Relaxed structures: Ti3Cu2In3

In Ti3Cu2In3, a fraction x of the In atoms was replaced by Pb. Every composition used one cell of 16 atoms with 6 of these sites, and the atoms and the lattice relaxed.

Ti3Cu2In3 (P-62m), spin-polarized, relaxed in r2SCAN:
{"group": "P-62m", "cell": {"a": 7.168, "c": 3.101}, "sites": [["Cu", "2d", "1/3", "2/3", 0.5], ["In", "3g", 0, 0.2426, 0.5], ["Ti", "3f", 0, 0.5891, 0]]}

Ti3Cu2In3 (P-62m), spin-polarized, relaxed in r2SCAN+rVV10:
{"group": "P-62m", "cell": {"a": 7.14, "c": 3.088}, "sites": [["Cu", "2d", "1/3", "2/3", 0.5], ["In", "3g", 0, 0.2423, 0.5], ["Ti", "3f", 0, 0.5891, 0]]}

Ti3Cu2In3 (P-62m), spin-polarized, relaxed in HSE06:
{"group": "P-62m", "cell": {"a": 7.186, "c": 3.1}, "sites": [["Cu", "2d", "1/3", "2/3", 0.5], ["In", "3g", 0, 0.2428, 0.5], ["Ti", "3f", 0, 0.5893, 0]]}

Ti3Cu2In3 (P-62m), spin-polarized, relaxed in HISS (doubtful):
{"group": "P-62m", "cell": {"a": 7.194, "c": 3.145}, "sites": [["Cu", "2d", "1/3", "2/3", 0.5], ["In", "3g", 0, 0.2417, 0.5], ["Ti", "3f", 0, 0.5881, 0]]}

Ti6Cu4In5Pb (Amm2), unstable to distortion according to a learned potential, relaxed in PBEsol:
{"group": "Amm2", "cell": {"a": 6.138, "b": 12.354, "c": 7.186}, "sites": [["Cu", "4d", 0, 0.1662, 0.5003], ["Cu", "4e", 0.5, 0.1693, 0.4981], ["In", "2a", 0, 0, 0.7555], ["In", "4d", 0, 0.1213, 0.1202], ["In", "4e", 0.5, 0.123, 0.1281], ["Pb", "2b", 0.5, 0, 0.7562], ["Ti", "4c", 0.2481, 0, 0.4047], ["Ti", "8f", 0.2471, 0.2046, 0.7963]]}

Ti6Cu4In5Pb (Amm2), unstable to distortion according to a learned potential, relaxed in r2SCAN+rVV10:
{"group": "Amm2", "cell": {"a": 6.159, "b": 12.396, "c": 7.207}, "sites": [["Cu", "4d", 0, 0.1661, 0.5004], ["Cu", "4e", 0.5, 0.1693, 0.4982], ["In", "2a", 0, 0, 0.7562], ["In", "4d", 0, 0.1212, 0.12], ["In", "4e", 0.5, 0.1226, 0.1279], ["Pb", "2b", 0.5, 0, 0.7562], ["Ti", "4c", 0.2479, 0, 0.4062], ["Ti", "8f", 0.2475, 0.2053, 0.7956]]}

Ti6Cu4In5Pb (Amm2), unstable to distortion according to a learned potential, relaxed in HSE06:
{"group": "Amm2", "cell": {"a": 6.161, "b": 12.473, "c": 7.259}, "sites": [["Cu", "4d", 0, 0.1694, 0.4985], ["Cu", "4e", 0.5, 0.1659, 0.5002], ["In", "2b", 0.5, 0, 0.7569], ["In", "4d", 0, 0.1222, 0.1277], ["In", "4e", 0.5, 0.1209, 0.1199], ["Pb", "2a", 0, 0, 0.7569], ["Ti", "4c", 0.251, 0, 0.4075], ["Ti", "8f", 0.2531, 0.2059, 0.7946]]}

Ti6Cu4In5Pb (Amm2), unstable to distortion according to a learned potential, relaxed in HISS:
{"group": "Amm2", "cell": {"a": 6.116, "b": 12.456, "c": 7.254}, "sites": [["Cu", "4d", 0, 0.1694, 0.4986], ["Cu", "4e", 0.5, 0.1658, 0.5003], ["In", "2b", 0.5, 0, 0.7578], ["In", "4d", 0, 0.1215, 0.1273], ["In", "4e", 0.5, 0.1204, 0.1193], ["Pb", "2a", 0, 0, 0.7579], ["Ti", "4c", 0.2505, 0, 0.4092], ["Ti", "8f", 0.2529, 0.2068, 0.7937]]}

Ti6Cu4In3Pb3 (Amm2), unstable to distortion according to a learned potential, relaxed in PBEsol:
{"group": "Amm2", "cell": {"a": 6.163, "b": 12.546, "c": 7.236}, "sites": [["Cu", "4d", 0, 0.1697, 0.5028], ["Cu", "4e", 0.5, 0.1638, 0.4974], ["In", "2b", 0.5, 0, 0.2588], ["In", "4d", 0, 0.1251, 0.8695], ["Pb", "2a", 0, 0, 0.2443], ["Pb", "4e", 0.5, 0.1274, 0.8779], ["Ti", "4c", 0.2471, 0, 0.5997], ["Ti", "8f", 0.2475, 0.1999, 0.2006]]}

Ti6Cu4In3Pb3 (Amm2), unstable to distortion according to a learned potential, relaxed in r2SCAN+rVV10:
{"group": "Amm2", "cell": {"a": 6.183, "b": 12.587, "c": 7.255}, "sites": [["Cu", "4d", 0, 0.1698, 0.5028], ["Cu", "4e", 0.5, 0.1636, 0.4973], ["In", "2b", 0.5, 0, 0.2583], ["In", "4d", 0, 0.1249, 0.8695], ["Pb", "2a", 0, 0, 0.2445], ["Pb", "4e", 0.5, 0.1277, 0.878], ["Ti", "4c", 0.2472, 0, 0.5986], ["Ti", "8f", 0.2476, 0.2003, 0.2012]]}

Ti6Cu4In3Pb3 (Amm2), unstable to distortion according to a learned potential, relaxed in HSE06:
{"group": "Amm2", "cell": {"a": 6.178, "b": 12.677, "c": 7.291}, "sites": [["Cu", "4d", 0, 0.1696, 0.5029], ["Cu", "4e", 0.5, 0.1636, 0.4977], ["In", "2b", 0.5, 0, 0.2566], ["In", "4d", 0, 0.1244, 0.87], ["Pb", "2a", 0, 0, 0.2432], ["Pb", "4e", 0.5, 0.1276, 0.8783], ["Ti", "4c", 0.2462, 0, 0.5969], ["Ti", "8f", 0.2476, 0.2006, 0.2022]]}

Ti6Cu4In3Pb3 (Amm2), unstable to distortion according to a learned potential, relaxed in HISS:
{"group": "Amm2", "cell": {"a": 6.136, "b": 12.67, "c": 7.266}, "sites": [["Cu", "4d", 0, 0.1696, 0.5035], ["Cu", "4e", 0.5, 0.1635, 0.4978], ["In", "2b", 0.5, 0, 0.255], ["In", "4d", 0, 0.124, 0.8704], ["Pb", "2a", 0, 0, 0.2419], ["Pb", "4e", 0.5, 0.1281, 0.8782], ["Ti", "4c", 0.246, 0, 0.5954], ["Ti", "8f", 0.2468, 0.2006, 0.2031]]}

Ti6Cu4InPb5 (Amm2), unstable to distortion according to a learned potential, relaxed in PBEsol:
{"group": "Amm2", "cell": {"a": 6.217, "b": 12.756, "c": 7.295}, "sites": [["Cu", "4d", 0, 0.1671, 0.5007], ["Cu", "4e", 0.5, 0.1647, 0.4968], ["In", "2b", 0.5, 0, 0.2661], ["Pb", "2a", 0, 0, 0.2651], ["Pb", "4d", 0, 0.1334, 0.8662], ["Pb", "4e", 0.5, 0.1312, 0.8712], ["Ti", "4c", 0.2532, 0, 0.6112], ["Ti", "8f", 0.2521, 0.1919, 0.1941]]}

Ti6Cu4InPb5 (Amm2), unstable to distortion according to a learned potential, relaxed in r2SCAN+rVV10:
{"group": "Amm2", "cell": {"a": 6.227, "b": 12.811, "c": 7.325}, "sites": [["Cu", "4d", 0, 0.167, 0.5008], ["Cu", "4e", 0.5, 0.1647, 0.4968], ["In", "2b", 0.5, 0, 0.2677], ["Pb", "2a", 0, 0, 0.2671], ["Pb", "4d", 0, 0.1346, 0.8652], ["Pb", "4e", 0.5, 0.1321, 0.8702], ["Ti", "4c", 0.2531, 0, 0.6128], ["Ti", "8f", 0.2519, 0.1912, 0.1935]]}

Ti6Cu4InPb5 (Amm2), unstable to distortion according to a learned potential, relaxed in HSE06:
{"group": "Amm2", "cell": {"a": 6.195, "b": 12.924, "c": 7.388}, "sites": [["Cu", "4d", 0, 0.1668, 0.5018], ["Cu", "4e", 0.5, 0.1654, 0.4962], ["In", "2b", 0.5, 0, 0.2685], ["Pb", "2a", 0, 0, 0.2704], ["Pb", "4d", 0, 0.1362, 0.8644], ["Pb", "4e", 0.5, 0.1324, 0.8689], ["Ti", "4c", 0.2558, 0, 0.6165], ["Ti", "8f", 0.2513, 0.1891, 0.1914]]}

Ti6Cu4InPb5 (Amm2), unstable to distortion according to a learned potential, relaxed in HISS:
{"group": "Amm2", "cell": {"a": 6.108, "b": 12.985, "c": 7.404}, "sites": [["Cu", "4d", 0, 0.1663, 0.5025], ["Cu", "4e", 0.5, 0.1661, 0.4956], ["In", "2b", 0.5, 0, 0.2689], ["Pb", "2a", 0, 0, 0.2722], ["Pb", "4d", 0, 0.1368, 0.8642], ["Pb", "4e", 0.5, 0.1328, 0.868], ["Ti", "4c", 0.2593, 0, 0.6191], ["Ti", "8f", 0.2499, 0.1874, 0.19]]}

Ti3Cu2Pb3 (P-62m), relaxed in r2SCAN:
{"group": "P-62m", "cell": {"a": 7.469, "c": 3.117}, "sites": [["Cu", "2d", "1/3", "2/3", 0.5], ["Pb", "3g", 0, 0.2745, 0.5], ["Ti", "3f", 0, 0.6244, 0]]}

Ti3Cu2Pb3 (P-62m), relaxed in PBEsol:
{"group": "P-62m", "cell": {"a": 7.393, "c": 3.103}, "sites": [["Cu", "2d", "1/3", "2/3", 0.5], ["Pb", "3g", 0, 0.2704, 0.5], ["Ti", "3f", 0, 0.6211, 0]]}

Ti3Cu2Pb3 (P-62m), relaxed in r2SCAN+rVV10:
{"group": "P-62m", "cell": {"a": 7.43, "c": 3.105}, "sites": [["Cu", "2d", "1/3", "2/3", 0.5], ["Pb", "3g", 0, 0.273, 0.5], ["Ti", "3f", 0, 0.6235, 0]]}

Ti3Cu2Pb3 (P-62m), relaxed in HSE06:
{"group": "P-62m", "cell": {"a": 7.51, "c": 3.08}, "sites": [["Cu", "2d", "1/3", "2/3", 0.5], ["Pb", "3g", 0, 0.2758, 0.5], ["Ti", "3f", 0, 0.6291, 0]]}

Ti3Cu2Pb3 (P-62m), relaxed in HISS:
{"group": "P-62m", "cell": {"a": 7.517, "c": 3.052}, "sites": [["Cu", "2d", "1/3", "2/3", 0.5], ["Pb", "3g", 0, 0.2791, 0.5], ["Ti", "3f", 0, 0.6329, 0]]}
